Relaxed structures: Cu2ZnSnSe4

In Cu2ZnSnSe4, one Cu atom in 8 (site 1 of 2) was replaced by Mn, Ag or Hg. All runs used one cell of 32 atoms, in which the atoms and the lattice relaxed.

Mn substituting for Cu (site 1 of 2) in Cu2ZnSnSe4 (I-4), 1 in 8, spin-polarized, relaxed in PBE (VASP):
{"group": "I-4", "cell": {"a": 8.213, "c": 23.139}, "sites": [["Cu", "2b", 0, 0, 0.5], ["Cu", "2c", 0, 0.5, 0.25], ["Cu", "2d", 0, 0.5, 0.75], ["Cu", "8g", 0.2461, 0.2507, 0.3738], ["Mn", "2a", 0, 0, 0], ["Se", "8g", 0.0159, 0.2529, 0.9384], ["Se", "8g", 0.0166, 0.2445, 0.4404], ["Se", "8g", 0.0171, 0.7455, 0.1908], ["Se", "8g", 0.0176, 0.7457, 0.6909], ["Sn", "8g", 0.2454, 0.7503, 0.3732], ["Zn", "4e", 0, 0, 0.25], ["Zn", "4f", 0, 0.5, 0.0027]]}

Ag substituting for Cu (site 1 of 2) in Cu2ZnSnSe4 (I-4), 1 in 8, relaxed in PBE (VASP):
{"group": "I-4", "cell": {"a": 8.211, "c": 23.139}, "sites": [["Ag", "2a", 0, 0, 0], ["Cu", "2b", 0, 0, 0.5], ["Cu", "2c", 0, 0.5, 0.25], ["Cu", "2d", 0, 0.5, 0.75], ["Cu", "8g", 0.2427, 0.247, 0.373], ["Se", "8g", 0.0127, 0.7436, 0.1895], ["Se", "8g", 0.013, 0.2453, 0.4403], ["Se", "8g", 0.013, 0.7487, 0.6922], ["Se", "8g", 0.0153, 0.2598, 0.9346], ["Sn", "8g", 0.2471, 0.2476, 0.6261], ["Zn", "4e", 0, 0, 0.2476], ["Zn", "4f", 0, 0.5, 0.5003]]}

Hg substituting for Cu (site 1 of 2) in Cu2ZnSnSe4 (I-4), 1 in 8, relaxed in PBE (VASP):
{"group": "I-4", "cell": {"a": 8.254, "c": 23.227}, "sites": [["Cu", "2b", 0, 0, 0.5], ["Cu", "2c", 0, 0.5, 0.25], ["Cu", "2d", 0, 0.5, 0.75], ["Cu", "8g", 0.2404, 0.2475, 0.3721], ["Hg", "2a", 0, 0, 0], ["Se", "8g", 0.0159, 0.7481, 0.6925], ["Se", "8g", 0.0167, 0.2445, 0.4405], ["Se", "8g", 0.0169, 0.7441, 0.1906], ["Se", "8g", 0.0184, 0.2663, 0.9335], ["Sn", "8g", 0.243, 0.7516, 0.3724], ["Zn", "4e", 0, 0, 0.248], ["Zn", "4f", 0, 0.5, 0.0025]]}
